Relaxed structures: Pd

Biaxial strain was applied to pure Pd in the (111) plane. Positive strain is tensile. The atoms and the rest of the lattice relaxed, so that the only stress is the imposed one.

Pd (Fm-3m), relaxed in optB86b-vdW (VASP):
{"group": "Fm-3m", "cell": {"a": 3.906}, "sites": [["Pd", "4a", 0, 0, 0]]}

Pd (Fm-3m), relaxed in TPSS (VASP):
{"group": "Fm-3m", "cell": {"a": 3.905}, "sites": [["Pd", "4a", 0, 0, 0]]}

Pd (Fm-3m), -1.5% biaxial strain in the (111) plane, relaxed in PBEsol (our DFT code):
{"group": "R-3m", "cell": {"a": 2.7, "c": 6.818}, "sites": [["Pd", "3a", 0, 0, 0]]}

Pd (Fm-3m), -1.5% biaxial strain in the (111) plane, relaxed in optB86b-vdW (VASP):
{"group": "R-3m", "cell": {"a": 2.721, "c": 6.868}, "sites": [["Pd", "3a", 0, 0, 0]]}

Pd (Fm-3m), -1.5% biaxial strain in the (111) plane, relaxed in rMS-RPBEl (VASP):
{"group": "R-3m", "cell": {"a": 2.715, "c": 6.861}, "sites": [["Pd", "3a", 0, 0, 0]]}

Pd (Fm-3m), -1.5% biaxial strain in the (111) plane, relaxed in TPSS (VASP):
{"group": "R-3m", "cell": {"a": 2.72, "c": 6.862}, "sites": [["Pd", "3a", 0, 0, 0]]}

Pd (Fm-3m), -1.5% biaxial strain in the (111) plane, relaxed in LDA (SIESTA):
{"group": "R-3m", "cell": {"a": 2.671, "c": 6.747}, "sites": [["Pd", "3a", 0, 0, 0]]}

Pd (Fm-3m), -0.75% biaxial strain in the (111) plane, relaxed in optB86b-vdW (VASP):
{"group": "R-3m", "cell": {"a": 2.741, "c": 6.817}, "sites": [["Pd", "3a", 0, 0, 0]]}

Pd (Fm-3m), -0.75% biaxial strain in the (111) plane, relaxed in rMS-RPBEl (VASP):
{"group": "R-3m", "cell": {"a": 2.736, "c": 6.806}, "sites": [["Pd", "3a", 0, 0, 0]]}

Pd (Fm-3m), -0.75% biaxial strain in the (111) plane, relaxed in TPSS (VASP):
{"group": "R-3m", "cell": {"a": 2.741, "c": 6.813}, "sites": [["Pd", "3a", 0, 0, 0]]}

Pd (Fm-3m), -0.75% biaxial strain in the (111) plane, relaxed in LDA (SIESTA):
{"group": "R-3m", "cell": {"a": 2.691, "c": 6.696}, "sites": [["Pd", "3a", 0, 0, 0]]}

Pd (Fm-3m), +0.75% biaxial strain in the (111) plane, relaxed in optB86b-vdW (VASP):
{"group": "R-3m", "cell": {"a": 2.783, "c": 6.715}, "sites": [["Pd", "3a", 0, 0, 0]]}

Pd (Fm-3m), +0.75% biaxial strain in the (111) plane, relaxed in rMS-RPBEl (VASP):
{"group": "R-3m", "cell": {"a": 2.777, "c": 6.698}, "sites": [["Pd", "3a", 0, 0, 0]]}

Pd (Fm-3m), +0.75% biaxial strain in the (111) plane, relaxed in TPSS (VASP):
{"group": "R-3m", "cell": {"a": 2.782, "c": 6.716}, "sites": [["Pd", "3a", 0, 0, 0]]}

Pd (Fm-3m), +0.75% biaxial strain in the (111) plane, relaxed in LDA (SIESTA):
{"group": "R-3m", "cell": {"a": 2.732, "c": 6.592}, "sites": [["Pd", "3a", 0, 0, 0]]}

Pd (Fm-3m), +1.5% biaxial strain in the (111) plane, relaxed in optB86b-vdW (VASP):
{"group": "R-3m", "cell": {"a": 2.803, "c": 6.666}, "sites": [["Pd", "3a", 0, 0, 0]]}

Pd (Fm-3m), +1.5% biaxial strain in the (111) plane, relaxed in rMS-RPBEl (VASP):
{"group": "R-3m", "cell": {"a": 2.798, "c": 6.646}, "sites": [["Pd", "3a", 0, 0, 0]]}

Pd (Fm-3m), +1.5% biaxial strain in the (111) plane, relaxed in TPSS (VASP):
{"group": "R-3m", "cell": {"a": 2.803, "c": 6.669}, "sites": [["Pd", "3a", 0, 0, 0]]}

Pd (Fm-3m), +1.5% biaxial strain in the (111) plane, relaxed in LDA (SIESTA):
{"group": "R-3m", "cell": {"a": 2.752, "c": 6.542}, "sites": [["Pd", "3a", 0, 0, 0]]}

Pd (Fm-3m), +1.5% biaxial strain in the (111) plane, other dimensions held, relaxed in optB86b-vdW (VASP):
{"group": "R-3m", "cell": {"a": 2.803, "c": 6.765}, "sites": [["Pd", "3a", 0, 0, 0]]}

Pd (Fm-3m), +1.5% biaxial strain in the (111) plane, other dimensions held, relaxed in rMS-RPBEl (VASP):
{"group": "R-3m", "cell": {"a": 2.798, "c": 6.751}, "sites": [["Pd", "3a", 0, 0, 0]]}

Pd (Fm-3m), +1.5% biaxial strain in the (111) plane, other dimensions held, relaxed in TPSS (VASP):
{"group": "R-3m", "cell": {"a": 2.803, "c": 6.764}, "sites": [["Pd", "3a", 0, 0, 0]]}

Pd (Fm-3m), +1.5% biaxial strain in the (111) plane, other dimensions held, relaxed in LDA (SIESTA):
{"group": "R-3m", "cell": {"a": 2.752, "c": 6.641}, "sites": [["Pd", "3a", 0, 0, 0]]}
